Orthorhombic NbRh2Al6 from first principles

This crystal was modelled from MoRu2Al6 (Fmmm; itself made from RuAl2 by substitution) by replacing Mo by Nb, then replacing Ru by Rh.

Structure relaxed by PBEsol in the program VASP. Relaxed separately: the machine-learned potential MACE-MPA-0.

Computing times, on virtual CPUs of a shared AMD EPYC server
Method | k-points | One run
PBEsol (VASP) | 9×9×9 | 1.8 min on 12 CPUs
MACE-MPA-0 | n/a | 1.1 s on 1 CPU
One run is the wall time to compute the 9-atom cell from scratch, at fixed geometry with those k-points, plus any analysis of its bands, orbitals and charges, which differs between methods.

The density of states is a broadened average over interpolated bands, and can be 20% or more from the value at the Fermi level itself.

The crystal is orthorhombic, Fmmm (No. 69), with a = 4.488 Å, b = 8.700 Å, c = 13.562 Å. Its sites are Al 16m (0, 0.156, 0.3298), 8h (0, 0.168, 0); Nb 4b (0, 0, 1/2); Rh 8i (0, 0, 0.1709).

Property | PBEsol | MACE-MPA-0
Formation energy (eV/atom) | −0.530 | −0.560
Volume per atom (Å³) | 14.71 | 14.71
Bulk modulus (GPa) | n/a | 150
Density of states at E_F (states/eV per atom) | 0.57 | n/a

It has no band gap in PBEsol, and the states at the Fermi level are mainly Nb d and Rh d.

At 0 K, MACE-MPA-0 finds a vibration that is very soft or unstable.